Magnetic moments of Tl6MnGe2F18 (P-3m1)

The starting structure is that of Na2GeF6 (P-3m1), with the Ge on one of its sites replaced by Mn, and Na replaced by Tl.

Method
VASP relaxed the atoms and the lattice in PBE+U, with PBE PAW potentials (F, Mn_pv, Ge_d, Tl_d), a 520 eV cutoff, Gaussian smearing of 0.05 eV, U = 3.9 eV on Mn d and 3×3×5 k-points along the computed cell's own vectors. r2SCAN was run once at that geometry, with no U, from the same starting spins. The spins are collinear and spin–orbit coupling is left out, so no moment has an orbital part. An atom's moment is the part within a sphere round it, so the atoms' moments needn't add up to the cell's. In a test, such moments on V to Ni lay typically 0.2 to 0.4 μB from measured ordered moments.

Computing times, on virtual CPUs of a shared server
Method | k-points | Work | Runs | Total CPU time
PBE+U (VASP) | 3×3×5 | 1 cell of 27 atoms, relaxed | 2 | 2.1 h
r2SCAN (VASP) | 3×3×5 | 1 cell of 27 atoms, fixed geometry | 1 | 3.5 h
A total includes any relaxation, mostly from another method's geometry, and further runs for band edges, spin states, other properties or references, whose cells and meshes can differ.

A machine-learned potential finds that the relaxed structure, once disturbed, distorts and gains about 46 meV per atom or more. The PBE+U formation energy is against the pure elements, each relaxed by the same method but with no U on Mn. It includes the fitted corrections of Wang et al. (2021) that the Materials Project uses: −0.462 eV for each F and −1.668 eV for each Mn. In a test on known compounds, such values lay typically 0.05 eV per atom from measured enthalpies, and over 0.18 in one case of ten. It doesn't show whether the crystal is stable against other compounds.

Structure
The crystal is trigonal (P-3m1). Its 27-atom cell in JSON:
{"lattice_angstrom": [[11.035, 0.0, 0.0], [-5.5175, 9.5566, 0.0], [0.0, 0.0, 5.1057]], "species": ["F", "F", "F", "F", "F", "F", "F", "F", "F", "F", "F", "F", "F", "F", "F", "F", "F", "F", "Mn", "Ge", "Ge", "Tl", "Tl", "Tl", "Tl", "Tl", "Tl"], "fractional": [[0.5872, 0.4128, 0.6893], [0.5872, 0.1744, 0.6893], [0.8256, 0.4128, 0.6893], [0.1744, 0.5872, 0.3107], [0.4128, 0.8256, 0.3107], [0.4128, 0.5872, 0.3107], [0.7461, 0.2539, 0.2792], [0.7461, 0.4922, 0.2792], [0.5078, 0.2539, 0.2792], [0.0803, 0.9197, 0.2026], [0.0803, 0.1607, 0.2026], [0.8393, 0.9197, 0.2026], [0.1607, 0.0803, 0.7974], [0.9197, 0.8393, 0.7974], [0.9197, 0.0803, 0.7974], [0.2539, 0.7461, 0.7208], [0.2539, 0.5078, 0.7208], [0.4922, 0.7461, 0.7208], [0.0, 0.0, 0.0], [0.6667, 0.3333, 0.4856], [0.3333, 0.6667, 0.5144], [0.3442, 0.3442, 0.0], [0.0, 0.6558, 0.0], [0.6558, 0.0, 0.0], [0.6558, 0.6558, 0.0], [0.0, 0.3442, 0.0], [0.3442, 0.0, 0.0]]}

Spin moments in μB, in the same order of atoms:
PBE+U: 0.00 0.00 0.00 0.00 0.00 0.00 0.00 0.00 0.00 0.00 0.00 0.00 0.00 0.00 0.00 0.00 0.00 0.00 2.97 0.00 0.00 0.00 0.00 0.00 0.00 0.00 0.00
r2SCAN: 0.00 0.00 0.00 0.00 0.00 0.00 0.00 0.00 0.00 0.02 0.02 0.02 0.02 0.02 0.02 0.00 0.00 0.00 2.81 0.00 0.00 0.00 0.00 0.00 0.00 0.00 0.00

Results
Net spin moment of the 27-atom cell: PBE+U gives 3.00 μB, r2SCAN gives 3.00 μB
Formation energy: PBE+U gives −2.470 eV/atom
Volume: PBE+U gives 19.94 Å³ per atom

In PBE+U the state given has parallel spins, and a gap at the computed k-points. Its spins started with sizes of 5 μB on Mn. The crystal was relaxed from a start with parallel spins. No other order was tried, so the true one is left open. The relaxation kept the symmetry of the atoms and their starting spins. Any distortions of under 0.02 Å were then averaged out.